Relaxed structures: Cu2PbO2

Biaxial strain was applied to Cu2PbO2 in the (010) plane. Positive strain is tensile. The atoms and the rest of the lattice relaxed, so that the only stress is the imposed one.

Cu2PbO2 (C2/c), relaxed in LDA (CP2K):
{"group": "C2/c", "cell": {"a": 7.977, "b": 8.111, "c": 5.806, "beta": 131.64}, "sites": [["Cu", "4a", 0, 0, 0], ["Cu", "4d", 0.25, 0.25, 0.5], ["O", "8f", 0.2098, 0.4341, 0.2847], ["Pb", "4e", 0, 0.3663, 0.75]]}

Cu2PbO2 (C2/c), -0.75% biaxial strain in the (010) plane, relaxed in r2SCAN (VASP):
{"group": "C2/c", "cell": {"a": 8.085, "b": 8.43, "c": 5.961, "beta": 132.39}, "sites": [["Cu", "4a", 0, 0, 0], ["Cu", "4d", 0.25, 0.25, 0.5], ["O", "8f", 0.2123, 0.4305, 0.2925], ["Pb", "4e", 0, 0.3725, 0.75]]}

Cu2PbO2 (C2/c), -0.75% biaxial strain in the (010) plane, relaxed in PBE (VASP):
{"group": "C2/c", "cell": {"a": 8.207, "b": 8.548, "c": 6.056, "beta": 132.33}, "sites": [["Cu", "4a", 0, 0, 0], ["Cu", "4d", 0.25, 0.25, 0.5], ["O", "8f", 0.1713, 0.178, 0.7071], ["Pb", "4e", 0, 0.3742, 0.75]]}

Cu2PbO2 (C2/c), -0.75% biaxial strain in the (010) plane, relaxed in LDA (CP2K):
{"group": "C2/c", "cell": {"a": 7.917, "b": 8.205, "c": 5.762, "beta": 131.63}, "sites": [["Cu", "4a", 0, 0, 0], ["Cu", "4d", 0.25, 0.25, 0.5], ["O", "8f", 0.2091, 0.4335, 0.2862], ["Pb", "4e", 0, 0.3669, 0.75]]}

Cu2PbO2 (C2/c), -1.5% biaxial strain in the (010) plane, relaxed in r2SCAN (VASP):
{"group": "C2/c", "cell": {"a": 8.024, "b": 8.522, "c": 5.916, "beta": 132.39}, "sites": [["Cu", "4a", 0, 0, 0], ["Cu", "4d", 0.25, 0.25, 0.5], ["O", "8f", 0.2117, 0.43, 0.294], ["Pb", "4e", 0, 0.3729, 0.75]]}

Cu2PbO2 (C2/c), -1.5% biaxial strain in the (010) plane, relaxed in PBE (VASP):
{"group": "C2/c", "cell": {"a": 8.145, "b": 8.634, "c": 6.01, "beta": 132.33}, "sites": [["Cu", "4a", 0, 0, 0], ["Cu", "4d", 0.25, 0.25, 0.5], ["O", "8f", 0.1694, 0.1777, 0.7059], ["Pb", "4e", 0, 0.374, 0.75]]}

Cu2PbO2 (C2/c), -1.5% biaxial strain in the (010) plane, relaxed in LDA (CP2K):
{"group": "C2/c", "cell": {"a": 7.857, "b": 8.3, "c": 5.718, "beta": 131.63}, "sites": [["Cu", "4a", 0, 0, 0], ["Cu", "4d", 0.25, 0.25, 0.5], ["O", "8f", 0.2085, 0.4329, 0.2877], ["Pb", "4e", 0, 0.3675, 0.75]]}

Cu2PbO2 (C2/c), -2.25% biaxial strain in the (010) plane, relaxed in r2SCAN (VASP):
{"group": "C2/c", "cell": {"a": 7.963, "b": 8.609, "c": 5.871, "beta": 132.39}, "sites": [["Cu", "4a", 0, 0, 0], ["Cu", "4d", 0.25, 0.25, 0.5], ["O", "8f", 0.2111, 0.4296, 0.2955], ["Pb", "4e", 0, 0.3732, 0.75]]}

Cu2PbO2 (C2/c), -2.25% biaxial strain in the (010) plane, relaxed in PBE (VASP):
{"group": "C2/c", "cell": {"a": 8.083, "b": 8.723, "c": 5.965, "beta": 132.33}, "sites": [["Cu", "4a", 0, 0, 0], ["Cu", "4d", 0.25, 0.25, 0.5], ["O", "8f", 0.1674, 0.1773, 0.7046], ["Pb", "4e", 0, 0.3738, 0.75]]}

Cu2PbO2 (C2/c), -2.25% biaxial strain in the (010) plane, relaxed in LDA (CP2K):
{"group": "C2/c", "cell": {"a": 7.797, "b": 8.393, "c": 5.675, "beta": 131.63}, "sites": [["Cu", "4a", 0, 0, 0], ["Cu", "4d", 0.25, 0.25, 0.5], ["O", "8f", 0.2079, 0.4323, 0.2893], ["Pb", "4e", 0, 0.3681, 0.75]]}

Cu2PbO2 (C2/c), -2.25% biaxial strain in the (010) plane, other dimensions held, relaxed in r2SCAN (VASP):
{"group": "C2/c", "cell": {"a": 7.963, "b": 8.34, "c": 5.871, "beta": 132.39}, "sites": [["Cu", "4a", 0, 0, 0], ["Cu", "4d", 0.25, 0.25, 0.5], ["O", "8f", 0.2087, 0.4319, 0.2885], ["Pb", "4e", 0, 0.3666, 0.75]]}

Cu2PbO2 (C2/c), -2.25% biaxial strain in the (010) plane, other dimensions held, relaxed in PBE (VASP):
{"group": "C2/c", "cell": {"a": 8.083, "b": 8.463, "c": 5.965, "beta": 132.33}, "sites": [["Cu", "4a", 0, 0, 0], ["Cu", "4d", 0.25, 0.25, 0.5], ["O", "8f", 0.1714, 0.1795, 0.711], ["Pb", "4e", 0, 0.3802, 0.75]]}

Cu2PbO2 (C2/c), -2.25% biaxial strain in the (010) plane, other dimensions held, relaxed in LDA (CP2K):
{"group": "C2/c", "cell": {"a": 7.797, "b": 8.112, "c": 5.675, "beta": 131.63}, "sites": [["Cu", "4a", 0, 0, 0], ["Cu", "4d", 0.25, 0.25, 0.5], ["O", "8f", 0.2054, 0.435, 0.282], ["Pb", "4e", 0, 0.3613, 0.75]]}
